ZrVMo2N4 (P-1)

This crystal was derived from ZrVMo2N4 (P2/m; itself made from MoN by substitution) by rearranging the Zr and Mo atoms into a pattern of space group P-1.

How was it computed?
The geometry is from r2SCAN (our DFT code, 500 eV cutoff) under symmetry constraints. Single-point runs followed with the hybrid HSE06 (our DFT code). Values from PBEsol (our DFT code) follow a separate relaxation.

Computing times, on virtual CPUs of a shared AMD EPYC server
Method | k-points | One run
r2SCAN (our DFT code) | 7×7×7 | 2.6 min on 2 CPUs
r2SCAN (GPAW) | 7×7×7 | not given
PBEsol (our DFT code) | 7×7×7 | 2.7 min on 1 CPU
r2SCAN+rVV10 (our DFT code) | 7×7×7 | 84 s on 2 CPUs
HSE06 (our DFT code) | 7×7×7 | 2.8 min on 12 CPUs
One run is the wall time to compute the 16-atom cell from scratch, at fixed geometry with those k-points, plus any analysis of its bands, orbitals and charges, which differs between methods.

HSE06 tends to make a metal's bands too wide and its moments too large, so a GGA is often nearer to measurement. The density of states is a broadened average over interpolated bands, and can be 20% or more from the value at the Fermi level itself.

Where are the atoms?
The crystal is triclinic (P-1). Its primitive cell in POSCAR format:
ZrVMo2N4
1.0
-5.0829 -2.9425 0.0125
5.0195 -2.8327 -0.0051
0.0218 2.8803 5.61
N V Zr Mo
8 2 2 4
Direct
0.7828 0.9465 0.2254
0.2972 0.4597 0.2357
0.2202 0.5516 0.7725
0.7059 0.0272 0.7537
0.7941 0.4728 0.2463
0.2798 0.9484 0.2275
0.7172 0.5535 0.7746
0.2028 0.0403 0.7643
0.999 0.0214 0.9967
0.501 0.4786 0.0033
0.25 0.25 0.5
0.75 0.25 0.5
0.75 0.75 0.5
0.5127 0.0239 0.9966
0.9874 0.4761 0.0034
0.25 0.75 0.5

What does the calculation predict?
Property | Method and value
Formation energy (eV/atom) | r2SCAN gives −0.916, PBEsol gives −0.969
Volume per atom (Å³) | r2SCAN gives 10.23, PBEsol gives 9.99
Bulk modulus (GPa) | PBEsol gives 327
Density of states within 0.4 eV of E_F (states/eV per atom) | r2SCAN gives 0.36, HSE06 gives 0.23, PBEsol gives 0.40

It has no band gap in r2SCAN, and the states at the Fermi level are mainly Mo d and V d. It has none in HSE06 either.

What is known of its stability?
At 0 K, PBEsol finds no imaginary vibration at the zone centre.